Relaxed structures: TaNBr

In TaNBr, every Ta atom was replaced by V or W. Each began in the structure of TaNBr, and the atoms and the lattice relaxed within its symmetry.

WNBr (Cmmm), unstable to distortion according to a learned potential, relaxed in PBE (VASP):
{"group": "Cmmm", "cell": {"a": 6.691, "b": 9.681, "c": 3.095}, "sites": [["Br", "4i", 0, 0.2821, 0], ["N", "4h", 0.202, 0, 0.5], ["W", "2a", 0, 0, 0], ["W", "2c", 0, 0.5, 0.5]]}

VNBr (Cmmm), held on the lattice of TaNBr, spin-polarized, relaxed in PBE (VASP):
{"group": "Cmmm", "cell": {"a": 6.763, "b": 9.748, "c": 3.183}, "sites": [["Br", "4i", 0, 0.296, 0], ["N", "4h", 0.2014, 0, 0.5], ["V", "2a", 0, 0, 0], ["V", "2c", 0, 0.5, 0.5]]}
